Orthorhombic Sr2Lu2MnO6 from first principles

The starting structure is that of Tl2Ba2CuO6 (Cmce), with Cu replaced by Mn, Ba replaced by Sr, and Tl replaced by Lu.

VASP relaxed the atoms and the lattice in PBE+U, with PBE PAW potentials (O, Mn_pv, Sr_sv, Lu_3), a 520 eV cutoff, Gaussian smearing of 0.05 eV, U = 3.9 eV on Mn d and 4×4×4 k-points along the computed cell's own vectors. r2SCAN was run once at that geometry, with no U, from the same starting spins. The spins are collinear and spin–orbit coupling is left out, so no moment has an orbital part. An atom's moment is the part within a sphere round it, so the atoms' moments needn't add up to the cell's. In a test, such moments on V to Ni lay typically 0.2 to 0.4 μB from measured ordered moments. In a test, a search of spin orders like the one below ended with antiparallel spins for three in four known antiferromagnets, and with parallel ones for seven in eight ferromagnets.

Computing times, on virtual CPUs of a shared Intel Xeon server
Method | k-points | Work | Runs | Total CPU time
PBE+U (VASP) | 4×4×4 | 1 cell of 22 atoms, relaxed | 4 | 6.8 h
r2SCAN (VASP) | 4×4×4 | 1 cell of 22 atoms, fixed geometry | 1 | 1.9 h
A total includes any relaxation, mostly from another method's geometry, and further runs for band edges, spin states, other properties or references, whose cells and meshes can differ.

A machine-learned potential finds that the relaxed structure, once disturbed, distorts and gains about 68 meV per atom or more. With the Lu_3 pseudopotential, Lu's bonds to O and F come out up to about 1% shorter than in all-electron runs with the same functional, and volumes up to 4% smaller. In a metal, r2SCAN tends to overstate moments. The PBE+U formation energy is against the pure elements, each relaxed by the same method but with no U on Mn. It includes the fitted corrections of Wang et al. (2021) that the Materials Project uses: −0.687 eV for each O and −1.668 eV for each Mn. In a test on known compounds, such values lay typically 0.05 eV per atom from measured enthalpies, and over 0.18 in one case of ten. It doesn't show whether the crystal is stable against other compounds.

The crystal is orthorhombic, Cmce (No. 64), with a = 5.263 Å, b = 22.200 Å, c = 5.925 Å. These and the sites are of the conventional cell, and the computed one has 22 atoms.

Element | Site | Position | Spin moment in PBE+U (μB) | Spin moment in r2SCAN (μB)
O | 8f | 0, 0.2912, 0.0913 | 0.00 | 0.00
O | 8f | 0, 0.1136, 0.0433 | 0.02 | 0.04
O | 8e | 1/4, 0.4959, 1/4 | 0.00 | 0.05
Mn | 4a | 0, 0, 0 | 4.30 | 4.15
Sr | 8f | 0, 0.0779, 0.4754 | 0.00 | 0.00
Lu | 8f | 0, 0.3001, 0.4464 | 0.01 | 0.00

Property | Method and value
Net spin moment of the 22-atom cell | PBE+U gives 9.13 μB, r2SCAN gives 9.00 μB
Formation energy | PBE+U gives −3.073 eV/atom
Volume | PBE+U gives 15.73 Å³ per atom

In PBE+U the state given has parallel spins, and no gap or one of under 0.1 eV. Its spins started with sizes of 5 μB on Mn. The crystal was first relaxed from a start with parallel spins, and one other pattern of signs was then tried at that geometry. The first state is the one given. The other had antiparallel spins that cancel, and lay 239 meV per atom of Mn above it. An order that wasn't tried may lie lower. The relaxation kept the symmetry of the atoms and their starting spins. Any distortions of under 0.02 Å were then averaged out.